Computed properties of MnTiO2Br2 (Pmm2)

This crystal was built from MnZrO2Br2 (Pmm2; itself made from VOCl by substitution) by replacing Zr by Ti.

The geometry is from rev-vdW-DF2 (VASP, 520 eV cutoff) under symmetry constraints.

Computing times, on virtual CPUs of a shared server
Method | k-points | One run
rev-vdW-DF2 (VASP) | 6×6×4 | 3.5 min on 12 CPUs
One run is the wall time to compute the 12-atom cell from scratch, at fixed geometry with those k-points, plus any analysis of its bands, orbitals and charges, which differs between methods.

A machine-learned potential finds that this structure, once disturbed, distorts and gains at least 11 meV per atom. The formation energy's elemental references include the Br2 molecule and antiferromagnetic fcc Mn. Bulk MnTiO2Br2 was computed with one antiparallel order, which can lower its symmetry. At its relaxed geometry under rev-vdW-DF2, the parallel order ends about 80 meV per magnetic atom higher, and no other order was tried.

data_MnTiO2Br2
_symmetry_space_group_name_H-M 'Pmm2'
_symmetry_Int_Tables_number 25
_cell_length_a 3.44
_cell_length_b 3.777
_cell_length_c 8.569
_cell_angle_alpha 90
_cell_angle_beta 90
_cell_angle_gamma 90
loop_
_atom_site_label
_atom_site_fract_x
_atom_site_fract_y
_atom_site_fract_z
O1 0 0 0.9775
O2 0.5 0.5 0.0648
Mn1 0 0.5 0.8709
Br1 0.5 0.5 0.6619
Br2 0 0 0.3264
Ti1 0.5 0 0.0985

Ti has 2 Br at 2.60 and 4 O at 1.91 to 2.01 Å; Mn has 2 Br at 2.48 and 4 O at 2.10 to 2.39 Å.

Property | rev-vdW-DF2
Band gap (eV) | 0.19
Formation energy (eV/atom) | −1.981
Volume per atom (Å³) | 18.55